Relaxed structures: HfSi

The crystal structure of HfSi was changed from Pnma to wurtzite, rocksalt or zinc blende. The composition was held, and the atoms and the lattice relaxed within each structure's symmetry.

HfSi (P63/mmc), relaxed in r2SCAN (VASP):
{"group": "P6_3/mmc", "cell": {"a": 4.577, "c": 5.225}, "sites": [["Hf", "2d", "1/3", "2/3", 0.75], ["Si", "2c", "1/3", "2/3", 0.25]]}

HfSi (P63/mmc), relaxed in PBEsol (GPAW):
{"group": "P6_3/mmc", "cell": {"a": 4.55, "c": 5.206}, "sites": [["Hf", "2d", "1/3", "2/3", 0.75], ["Si", "2c", "1/3", "2/3", 0.25]]}

HfSi (P63/mmc), relaxed in LDA (VASP):
{"group": "P6_3/mmc", "cell": {"a": 4.509, "c": 5.165}, "sites": [["Hf", "2d", "1/3", "2/3", 0.75], ["Si", "2c", "1/3", "2/3", 0.25]]}

HfSi (P63/mmc), relaxed in MS-PBEl (VASP):
{"group": "P6_3/mmc", "cell": {"a": 4.586, "c": 5.235}, "sites": [["Hf", "2d", "1/3", "2/3", 0.75], ["Si", "2c", "1/3", "2/3", 0.25]]}

HfSi (Fm-3m), relaxed in r2SCAN (VASP):
{"group": "Fm-3m", "cell": {"a": 5.342}, "sites": [["Hf", "4a", 0, 0, 0], ["Si", "4b", 0, 0, 0.5]]}

HfSi (Fm-3m), relaxed in LDA (VASP):
{"group": "Fm-3m", "cell": {"a": 5.259}, "sites": [["Hf", "4a", 0, 0, 0], ["Si", "4b", 0, 0, 0.5]]}

HfSi (Fm-3m), relaxed in MS-PBEl (VASP):
{"group": "Fm-3m", "cell": {"a": 5.336}, "sites": [["Hf", "4a", 0, 0, 0], ["Si", "4b", 0, 0, 0.5]]}

HfSi (F-43m), unstable to distortion according to a learned potential, relaxed in r2SCAN (VASP):
{"group": "F-43m", "cell": {"a": 6.04}, "sites": [["Hf", "4a", 0, 0, 0], ["Si", "4d", 0.25, 0.25, 0.75]]}

HfSi (F-43m), unstable to distortion according to a learned potential, relaxed in PBEsol (GPAW):
{"group": "F-43m", "cell": {"a": 5.991}, "sites": [["Hf", "4a", 0, 0, 0], ["Si", "4d", 0.25, 0.25, 0.75]]}

HfSi (F-43m), unstable to distortion according to a learned potential, relaxed in LDA (VASP):
{"group": "F-43m", "cell": {"a": 5.935}, "sites": [["Hf", "4a", 0, 0, 0], ["Si", "4d", 0.25, 0.25, 0.75]]}

HfSi (F-43m), unstable to distortion according to a learned potential, relaxed in MS-PBEl (VASP):
{"group": "F-43m", "cell": {"a": 6.069}, "sites": [["Hf", "4a", 0, 0, 0], ["Si", "4d", 0.25, 0.25, 0.75]]}
